Relaxed structures: Ti5CrMn6

Hydrostatic pressure was applied to Ti5CrMn6. The atoms and the lattice relaxed at each pressure.

Ti5CrMn6 (Immm), relaxed in vdW-DF-C09 (SIESTA):
{"group": "Immm", "cell": {"a": 4.126, "b": 5.831, "c": 12.336}, "sites": [["Cr", "2d", 0, 0.5, 0], ["Mn", "4h", 0, 0.2405, 0.5], ["Mn", "8l", 0, 0.2553, 0.1621], ["Ti", "2a", 0, 0, 0], ["Ti", "4i", 0, 0, 0.3341], ["Ti", "4j", 0, 0.5, 0.3334]]}

Ti5CrMn6 (Immm), at 2.5 GPa, relaxed in r2SCAN (VASP):
{"group": "Immm", "cell": {"a": 4.136, "b": 5.847, "c": 12.362}, "sites": [["Cr", "2d", 0, 0.5, 0], ["Mn", "4h", 0, 0.2393, 0.5], ["Mn", "8l", 0, 0.2559, 0.1616], ["Ti", "2a", 0, 0, 0], ["Ti", "4i", 0, 0, 0.3337], ["Ti", "4j", 0, 0.5, 0.3335]]}

Ti5CrMn6 (Immm), at 2.5 GPa, relaxed in PBEsol (VASP):
{"group": "Immm", "cell": {"a": 4.102, "b": 5.796, "c": 12.267}, "sites": [["Cr", "2d", 0, 0.5, 0], ["Mn", "4h", 0, 0.2409, 0.5], ["Mn", "8l", 0, 0.255, 0.1623], ["Ti", "2a", 0, 0, 0], ["Ti", "4i", 0, 0, 0.3342], ["Ti", "4j", 0, 0.5, 0.3334]]}

Ti5CrMn6 (Immm), at 2.5 GPa, relaxed in vdW-DF-C09 (SIESTA):
{"group": "Immm", "cell": {"a": 4.11, "b": 5.81, "c": 12.291}, "sites": [["Cr", "2d", 0, 0.5, 0], ["Mn", "4h", 0, 0.2408, 0.5], ["Mn", "8l", 0, 0.2552, 0.1622], ["Ti", "2a", 0, 0, 0], ["Ti", "4i", 0, 0, 0.3341], ["Ti", "4j", 0, 0.5, 0.3334]]}

Ti5CrMn6 (Immm), at 5 GPa, relaxed in r2SCAN (VASP):
{"group": "Immm", "cell": {"a": 4.121, "b": 5.824, "c": 12.318}, "sites": [["Cr", "2d", 0, 0.5, 0], ["Mn", "4h", 0, 0.2395, 0.5], ["Mn", "8l", 0, 0.2558, 0.1617], ["Ti", "2a", 0, 0, 0], ["Ti", "4i", 0, 0, 0.3337], ["Ti", "4j", 0, 0.5, 0.3335]]}

Ti5CrMn6 (Immm), at 5 GPa, relaxed in PBEsol (VASP):
{"group": "Immm", "cell": {"a": 4.087, "b": 5.775, "c": 12.223}, "sites": [["Cr", "2d", 0, 0.5, 0], ["Mn", "4h", 0, 0.2411, 0.5], ["Mn", "8l", 0, 0.2549, 0.1624], ["Ti", "2a", 0, 0, 0], ["Ti", "4i", 0, 0, 0.3342], ["Ti", "4j", 0, 0.5, 0.3334]]}

Ti5CrMn6 (Immm), at 5 GPa, relaxed in vdW-DF-C09 (SIESTA):
{"group": "Immm", "cell": {"a": 4.095, "b": 5.789, "c": 12.25}, "sites": [["Cr", "2d", 0, 0.5, 0], ["Mn", "4h", 0, 0.2409, 0.5], ["Mn", "8l", 0, 0.255, 0.1623], ["Ti", "2a", 0, 0, 0], ["Ti", "4i", 0, 0, 0.334], ["Ti", "4j", 0, 0.5, 0.3334]]}

Ti5CrMn6 (Immm), at 7.5 GPa, relaxed in r2SCAN (VASP):
{"group": "Immm", "cell": {"a": 4.106, "b": 5.803, "c": 12.275}, "sites": [["Cr", "2d", 0, 0.5, 0], ["Mn", "4h", 0, 0.2397, 0.5], ["Mn", "8l", 0, 0.2557, 0.1618], ["Ti", "2a", 0, 0, 0], ["Ti", "4i", 0, 0, 0.3337], ["Ti", "4j", 0, 0.5, 0.3335]]}

Ti5CrMn6 (Immm), at 7.5 GPa, relaxed in PBEsol (VASP):
{"group": "Immm", "cell": {"a": 4.073, "b": 5.755, "c": 12.181}, "sites": [["Cr", "2d", 0, 0.5, 0], ["Mn", "4h", 0, 0.2413, 0.5], ["Mn", "8l", 0, 0.2548, 0.1625], ["Ti", "2a", 0, 0, 0], ["Ti", "4i", 0, 0, 0.3341], ["Ti", "4j", 0, 0.5, 0.3334]]}

Ti5CrMn6 (Immm), at 7.5 GPa, relaxed in vdW-DF-C09 (SIESTA):
{"group": "Immm", "cell": {"a": 4.081, "b": 5.768, "c": 12.211}, "sites": [["Cr", "2d", 0, 0.5, 0], ["Mn", "4h", 0, 0.2411, 0.5], ["Mn", "8l", 0, 0.2548, 0.1624], ["Ti", "2a", 0, 0, 0], ["Ti", "4i", 0, 0, 0.3341], ["Ti", "4j", 0, 0.5, 0.3334]]}

Ti5CrMn6 (Immm), at 10 GPa, relaxed in r2SCAN (VASP):
{"group": "Immm", "cell": {"a": 4.091, "b": 5.783, "c": 12.235}, "sites": [["Cr", "2d", 0, 0.5, 0], ["Mn", "4h", 0, 0.2399, 0.5], ["Mn", "8l", 0, 0.2555, 0.1619], ["Ti", "2a", 0, 0, 0], ["Ti", "4i", 0, 0, 0.3337], ["Ti", "4j", 0, 0.5, 0.3335]]}

Ti5CrMn6 (Immm), at 10 GPa, relaxed in PBEsol (VASP):
{"group": "Immm", "cell": {"a": 4.059, "b": 5.735, "c": 12.141}, "sites": [["Cr", "2d", 0, 0.5, 0], ["Mn", "4h", 0, 0.2415, 0.5], ["Mn", "8l", 0, 0.2546, 0.1626], ["Ti", "2a", 0, 0, 0], ["Ti", "4i", 0, 0, 0.3341], ["Ti", "4j", 0, 0.5, 0.3334]]}

Ti5CrMn6 (Immm), at 10 GPa, relaxed in vdW-DF-C09 (SIESTA):
{"group": "Immm", "cell": {"a": 4.067, "b": 5.749, "c": 12.174}, "sites": [["Cr", "2d", 0, 0.5, 0], ["Mn", "4h", 0, 0.2412, 0.5], ["Mn", "8l", 0, 0.2547, 0.1625], ["Ti", "2a", 0, 0, 0], ["Ti", "4i", 0, 0, 0.334], ["Ti", "4j", 0, 0.5, 0.3334]]}
